Relaxed structures: LuAl2

One point defect at a time was put into LuAl2: Al vacancy; Lu vacancy; H interstitial. The perfect cell has 24 atoms. Its lattice was held, and the atoms relaxed.

A neutral Al vacancy in LuAl2 (Fd-3m), 24-atom cell, relaxed in r2SCAN (VASP):
{"group": "R-3m", "cell": {"a": 10.897, "c": 13.346}, "sites": [["Al", "9e", 0, 0.5, 0], ["Al", "18g", 0, 0.2482, 0.5], ["Al", "18h", 0.0824, 0.1648, 0.1631], ["Lu", "6c", 0, 0, 0.3754], ["Lu", "18h", 0.0042, 0.5021, 0.3762]]}

A neutral Al vacancy in LuAl2 (Fd-3m), 24-atom cell, relaxed in PBEsol (VASP):
{"group": "R-3m", "cell": {"a": 10.857, "c": 13.297}, "sites": [["Al", "9e", 0, 0.5, 0], ["Al", "18g", 0, 0.2484, 0.5], ["Al", "18h", 0.0824, 0.1647, 0.1615], ["Lu", "6c", 0, 0, 0.3752], ["Lu", "18h", 0.0047, 0.5023, 0.3765]]}

A neutral Lu vacancy in LuAl2 (Fd-3m), 24-atom cell, relaxed in r2SCAN (VASP):
{"group": "P-43m", "cell": {"a": 7.705}, "sites": [["Al", "4e", 0.3767, 0.3767, 0.6233], ["Al", "12i", 0.1291, 0.1291, 0.6176], ["Lu", "3c", 0, 0.5, 0.5], ["Lu", "4e", 0.2375, 0.2375, 0.2375]]}

A neutral Lu vacancy in LuAl2 (Fd-3m), 24-atom cell, relaxed in PBEsol (VASP):
{"group": "P-43m", "cell": {"a": 7.677}, "sites": [["Al", "4e", 0.3766, 0.3766, 0.6234], ["Al", "12i", 0.1289, 0.1289, 0.618], ["Lu", "3c", 0, 0.5, 0.5], ["Lu", "4e", 0.2376, 0.2376, 0.2376]]}

A neutral H interstitial in LuAl2 (Fd-3m), 24-atom cell, relaxed in r2SCAN (VASP):
25
Lattice="7.7055 0 0 0 -7.7055 0 0 0 -7.7055" pbc="T T T"
Al 4.828 -6.77 -6.751
Al 0.935 -2.878 -6.751
Al 6.725 -4.817 -6.747
Al 2.888 -0.98 -6.747
Lu 1.918 -5.788 -5.791
H 3.374 -4.331 -5.822
Lu 5.796 -1.909 -5.792
Al 6.748 -6.755 -4.82
Al 4.859 -4.857 -4.778
Al 2.849 -2.846 -4.778
Al 0.95 -0.958 -4.82
Lu 0 -3.855 -3.86
Lu 3.85 0 -3.86
Al 0.958 -6.747 -2.89
Al 2.887 -4.818 -2.891
Al 4.814 -2.892 -2.915
Al 6.736 -0.969 -2.899
Lu 5.781 -5.791 -1.92
Lu 1.915 -1.924 -1.92
Al 2.889 -6.753 -0.974
Al 0.953 -4.817 -0.974
Al 6.736 -2.89 -0.972
Al 4.815 -0.969 -0.972
Lu 3.849 -3.856 -0.036
Lu 7.702 -0.003 -0.018

A neutral H interstitial in LuAl2 (Fd-3m), 24-atom cell, relaxed in PBEsol (VASP):
25
Lattice="7.6771 0 0 0 -7.6771 0 0 0 -7.6771" pbc="T T T"
Al 4.807 -6.742 -6.725
Al 6.7 -4.799 -6.723
Al 0.935 -2.87 -6.725
Al 2.878 -0.977 -6.723
Lu 1.909 -5.768 -5.766
H 3.354 -4.323 -5.817
Lu 5.77 -1.907 -5.769
Al 6.722 -6.733 -4.804
Al 4.846 -4.838 -4.756
Al 2.839 -2.831 -4.756
Al 0.944 -0.955 -4.804
Lu 3.837 -7.675 -3.843
Lu 0.002 -3.84 -3.843
Al 0.954 -6.723 -2.879
Al 2.877 -4.8 -2.884
Al 4.798 -2.88 -2.903
Al 6.712 -0.965 -2.888
Lu 5.761 -5.768 -1.913
Lu 1.909 -1.916 -1.913
Al 2.878 -6.727 -0.97
Al 0.95 -4.799 -0.97
Al 6.713 -2.879 -0.968
Al 4.798 -0.964 -0.968
Lu 3.837 -3.841 -0.044
Lu 7.674 -0.003 -0.013
